Crystal record: TaCu4Al5 (P4/mmm)

This crystal was derived from TaNi4Al5 (P4/mmm) by replacing Ni by Cu.

Method
VASP relaxed the cell in r2SCAN, with PBE PAW potentials (Al, Cu, Ta_pv), a 500 eV cutoff, Gaussian smearing of 0.1 eV. A copy was also relaxed with the machine-learned potential PET-OMat-S.

Computing times, on virtual CPUs of a shared Intel Xeon server
Method | k-points | One run
r2SCAN (VASP) | 11×11×2 | not given
r2SCAN (GPAW) | 11×11×2 | 2.5 min on 8 CPUs
r2SCAN-L (VASP) | 11×11×2 | not given
PET-OMat-S | n/a | under 1 s on 1 CPU
One run is the wall time to compute the 10-atom cell from scratch, at fixed geometry with those k-points, plus any analysis of its bands, orbitals and charges, which differs between methods.

The density of states is a broadened average over interpolated bands, and can be 20% or more from the value at the Fermi level itself.

Structure
The crystal is tetragonal (P4/mmm). Its primitive cell in extended XYZ format, in Å:
10
Lattice="-2.8954 0 0 0 -2.8954 0 0 0 16.2067" pbc="T T T"
Al -1.448 -1.448 8.103
Al -1.448 -1.448 1.981
Al -1.448 -1.448 14.225
Al -1.448 -1.448 5.046
Al -1.448 -1.448 11.16
Cu 0 0 3.532
Cu 0 0 12.674
Cu 0 0 6.563
Cu 0 0 9.644
Ta 0 0 0

Stability
At 0 K, PET-OMat-S finds no imaginary vibration in a supercell of 40 atoms.

Properties
Property | Method and value
Formation energy (eV/atom) | r2SCAN gives −0.196, PET-OMat-S gives −0.184
Volume per atom (Å³) | r2SCAN gives 13.59, PET-OMat-S gives 13.97
Bulk modulus (GPa) | PET-OMat-S gives 124
Density of states at E_F (states/eV per atom) | r2SCAN gives 0.36

It has no band gap in r2SCAN. The force field EAM has no result, as it relaxes the parent to another structure.